Relaxed structures: NiZrGeAs

Hydrostatic pressure was applied to NiZrGeAs. The atoms and the lattice relaxed at each pressure.

NiZrGeAs (P4/nmm), spin-polarized, relaxed in r2SCAN (VASP):
{"group": "P4/nmm", "origin": 2, "cell": {"a": 3.722, "c": 9.29}, "sites": [["As", "2c", 0.25, 0.25, 0.1598], ["Ge", "2b", 0.25, 0.75, 0.5], ["Ni", "2a", 0.25, 0.75, 0], ["Zr", "2c", 0.25, 0.25, 0.7374]]}

NiZrGeAs (P4/nmm), at 2 GPa, spin-polarized, relaxed in PBEsol (GPAW):
{"group": "P4/nmm", "origin": 2, "cell": {"a": 3.699, "c": 9.064}, "sites": [["As", "2c", 0.25, 0.25, 0.1634], ["Ge", "2b", 0.25, 0.75, 0.5], ["Ni", "2a", 0.25, 0.75, 0], ["Zr", "2c", 0.25, 0.25, 0.7398]]}

NiZrGeAs (P4/nmm), at 2 GPa, spin-polarized, relaxed in r2SCAN (VASP):
{"group": "P4/nmm", "origin": 2, "cell": {"a": 3.706, "c": 9.242}, "sites": [["As", "2c", 0.25, 0.25, 0.1607], ["Ge", "2b", 0.25, 0.75, 0.5], ["Ni", "2a", 0.25, 0.75, 0], ["Zr", "2c", 0.25, 0.25, 0.7375]]}

NiZrGeAs (P4/nmm), at 4 GPa, spin-polarized, relaxed in PBEsol (GPAW):
{"group": "P4/nmm", "origin": 2, "cell": {"a": 3.684, "c": 9.02}, "sites": [["As", "2c", 0.25, 0.25, 0.1642], ["Ge", "2b", 0.25, 0.75, 0.5], ["Ni", "2a", 0.25, 0.75, 0], ["Zr", "2c", 0.25, 0.25, 0.7398]]}

NiZrGeAs (P4/nmm), at 4 GPa, spin-polarized, relaxed in r2SCAN (VASP):
{"group": "P4/nmm", "origin": 2, "cell": {"a": 3.691, "c": 9.196}, "sites": [["As", "2c", 0.25, 0.25, 0.1616], ["Ge", "2b", 0.25, 0.75, 0.5], ["Ni", "2a", 0.25, 0.75, 0], ["Zr", "2c", 0.25, 0.25, 0.7375]]}

NiZrGeAs (P4/nmm), at 8 GPa, spin-polarized, relaxed in PBEsol (GPAW):
{"group": "P4/nmm", "origin": 2, "cell": {"a": 3.656, "c": 8.944}, "sites": [["As", "2c", 0.25, 0.25, 0.1659], ["Ge", "2b", 0.25, 0.75, 0.5], ["Ni", "2a", 0.25, 0.75, 0], ["Zr", "2c", 0.25, 0.25, 0.7395]]}

NiZrGeAs (P4/nmm), at 8 GPa, spin-polarized, relaxed in r2SCAN (VASP):
{"group": "P4/nmm", "origin": 2, "cell": {"a": 3.663, "c": 9.111}, "sites": [["As", "2c", 0.25, 0.25, 0.163], ["Ge", "2b", 0.25, 0.75, 0.5], ["Ni", "2a", 0.25, 0.75, 0], ["Zr", "2c", 0.25, 0.25, 0.7375]]}
